MoNbCN (P4/mmm)

This crystal was modelled from TiNbCN (P4/mmm; itself made from TiNbN2 by substitution) by replacing Ti by Mo.

We optimised the atoms and lattice with plane-wave PBE in Quantum ESPRESSO, keeping the symmetry. For comparison we relaxed it with the machine-learned potential SevenNet-l3i5 and PBEsol (VASP).

Computing times, on virtual CPUs of a shared server
Method | k-points | One run
PBE (Quantum ESPRESSO) | 13×13×9 | 96 s on 2 CPUs
PBEsol (VASP) | 13×13×9 | not given
SevenNet-l3i5 | n/a | under 1 s on 1 CPU
One run is the wall time to compute the 4-atom cell from scratch, at fixed geometry with those k-points, plus any analysis of its bands, orbitals and charges, which differs between methods.

A machine-learned potential finds that this structure, once disturbed, distorts and gains at least 81 meV per atom. The density of states is a broadened average over interpolated bands, and can be 20% or more from the value at the Fermi level itself. The formation energy's elemental references include diamond-cubic C. The Fermi velocity is from interpolated bands, which at times puts it 10 to 20% too low.

The crystal is tetragonal (P4/mmm). Its primitive cell in POSCAR format:
MoNbCN
1.0
3.1354 0 0
0 3.1354 0
0 0 4.3557
C N Mo Nb
1 1 1 1
Direct
0 0 0.5
0.5 0.5 0
0 0 0
0.5 0.5 0.5

Property | PBE | SevenNet-l3i5 | PBEsol
Formation energy (eV/atom) | −0.372 | −0.363 | −0.490
Volume per atom (Å³) | 10.71 | 10.79 | 10.41
Bulk modulus (GPa) | n/a | 317 | n/a
Density of states at E_F (states/eV per atom) | 0.66 | n/a | 0.63
Mean Fermi velocity (10⁵ m/s) | 5.1 | n/a | 5.3

It has no band gap in PBE, and the states at the Fermi level are mainly Mo d and Nb d.

At 0 K, SevenNet-l3i5 finds it unstable, with imaginary vibration at the zone centre (down to 131i cm⁻¹).